Relaxed structures from a DFT study of InAs (F-43m) with O on 3.7% of the As sites (6.6×10²⁰ cm⁻³); periodic array of neutral dopants, at the undoped r2SCAN+rVV10 lattice

They can include metastable forms, forms that only their symmetry keeps from distorting, and reference structures, such as a clean host or a free molecule. Many lattices were held, and may come from another functional.

A doped cell (In27As26O), relaxed in r2SCAN on the undoped crystal's lattice:
{"group": "F-43m", "cell": {"a": 18.247}, "sites": [["As", "16e", "1/12", "1/12", "11/12"], ["As", "16e", 0.0836, 0.0836, 0.5836], ["As", "24g", 0.0829, 0.25, 0.75], ["As", "48h", 0.0859, 0.0859, 0.2506], ["In", "4a", 0, 0, 0], ["In", "16e", 0.1671, 0.1671, 0.6671], ["In", "16e", 0.1761, 0.1761, 0.3239], ["In", "24f", 0, 0, 0.3334], ["In", "48h", 0.0005, 0.1664, 0.1664], ["O", "4c", 0.25, 0.25, 0.25]]}
